Relaxed structures: K2NaOI

In K2NaOI, every Na atom was replaced by Ag or Cs. Each began in the structure of K2NaOI, and the atoms and the lattice relaxed within its symmetry.

K2NaOI (P4/mmm), relaxed in PBEsol (VASP):
{"group": "P4/mmm", "cell": {"a": 5.381, "c": 4.576}, "sites": [["I", "1c", 0.5, 0.5, 0], ["K", "2e", 0, 0.5, 0.5], ["Na", "1a", 0, 0, 0], ["O", "1b", 0, 0, 0.5]]}

K2NaOI (P4/mmm), relaxed in r2SCAN (VASP):
{"group": "P4/mmm", "cell": {"a": 5.426, "c": 4.579}, "sites": [["I", "1c", 0.5, 0.5, 0], ["K", "2e", 0, 0.5, 0.5], ["Na", "1a", 0, 0, 0], ["O", "1b", 0, 0, 0.5]]}

K2NaOI (P4/mmm), relaxed in BLYP (SIESTA):
{"group": "P4/mmm", "cell": {"a": 5.631, "c": 4.674}, "sites": [["I", "1c", 0.5, 0.5, 0], ["K", "2e", 0, 0.5, 0.5], ["Na", "1a", 0, 0, 0], ["O", "1b", 0, 0, 0.5]]}

K2AgOI (P4/mmm), relaxed in PBEsol (VASP):
{"group": "P4/mmm", "cell": {"a": 5.609, "c": 4.101}, "sites": [["Ag", "1a", 0, 0, 0], ["I", "1c", 0.5, 0.5, 0], ["K", "2e", 0, 0.5, 0.5], ["O", "1b", 0, 0, 0.5]]}

K2AgOI (P4/mmm), relaxed in r2SCAN (VASP):
{"group": "P4/mmm", "cell": {"a": 5.641, "c": 4.161}, "sites": [["Ag", "1a", 0, 0, 0], ["I", "1c", 0.5, 0.5, 0], ["K", "2e", 0, 0.5, 0.5], ["O", "1b", 0, 0, 0.5]]}

K2AgOI (P4/mmm), relaxed in BLYP (SIESTA):
{"group": "P4/mmm", "cell": {"a": 5.868, "c": 4.296}, "sites": [["Ag", "1a", 0, 0, 0], ["I", "1c", 0.5, 0.5, 0], ["K", "2e", 0, 0.5, 0.5], ["O", "1b", 0, 0, 0.5]]}

K2CsOI (P4/mmm), relaxed in HSE06 (VASP):
{"group": "P4/mmm", "cell": {"a": 5.414, "c": 5.863}, "sites": [["Cs", "1a", 0, 0, 0], ["I", "1c", 0.5, 0.5, 0], ["K", "2e", 0, 0.5, 0.5], ["O", "1b", 0, 0, 0.5]]}

K2CsOI (P4/mmm), relaxed in PBEsol (VASP):
{"group": "P4/mmm", "cell": {"a": 5.342, "c": 5.788}, "sites": [["Cs", "1a", 0, 0, 0], ["I", "1c", 0.5, 0.5, 0], ["K", "2e", 0, 0.5, 0.5], ["O", "1b", 0, 0, 0.5]]}

K2CsOI (P4/mmm), relaxed in r2SCAN (VASP):
{"group": "P4/mmm", "cell": {"a": 5.4, "c": 5.836}, "sites": [["Cs", "1a", 0, 0, 0], ["I", "1c", 0.5, 0.5, 0], ["K", "2e", 0, 0.5, 0.5], ["O", "1b", 0, 0, 0.5]]}

K2CsOI (P4/mmm), relaxed in BLYP (SIESTA):
{"group": "P4/mmm", "cell": {"a": 5.55, "c": 6.079}, "sites": [["Cs", "1a", 0, 0, 0], ["I", "1c", 0.5, 0.5, 0], ["K", "2e", 0, 0.5, 0.5], ["O", "1b", 0, 0, 0.5]]}

K2AgOI (P4/mmm), held on the lattice of K2NaOI, relaxed in HSE06 (VASP):
{"group": "P4/mmm", "cell": {"a": 5.457, "c": 4.589}, "sites": [["Ag", "1a", 0, 0, 0], ["I", "1c", 0.5, 0.5, 0], ["K", "2e", 0, 0.5, 0.5], ["O", "1b", 0, 0, 0.5]]}

K2AgOI (P4/mmm), held on the lattice of K2NaOI, relaxed in PBEsol (VASP):
{"group": "P4/mmm", "cell": {"a": 5.381, "c": 4.576}, "sites": [["Ag", "1a", 0, 0, 0], ["I", "1c", 0.5, 0.5, 0], ["K", "2e", 0, 0.5, 0.5], ["O", "1b", 0, 0, 0.5]]}

K2AgOI (P4/mmm), held on the lattice of K2NaOI, relaxed in r2SCAN (VASP):
{"group": "P4/mmm", "cell": {"a": 5.427, "c": 4.579}, "sites": [["Ag", "1a", 0, 0, 0], ["I", "1c", 0.5, 0.5, 0], ["K", "2e", 0, 0.5, 0.5], ["O", "1b", 0, 0, 0.5]]}

K2AgOI (P4/mmm), held on the lattice of K2NaOI, relaxed in BLYP (SIESTA):
{"group": "P4/mmm", "cell": {"a": 5.631, "c": 4.675}, "sites": [["Ag", "1a", 0, 0, 0], ["I", "1c", 0.5, 0.5, 0], ["K", "2e", 0, 0.5, 0.5], ["O", "1b", 0, 0, 0.5]]}
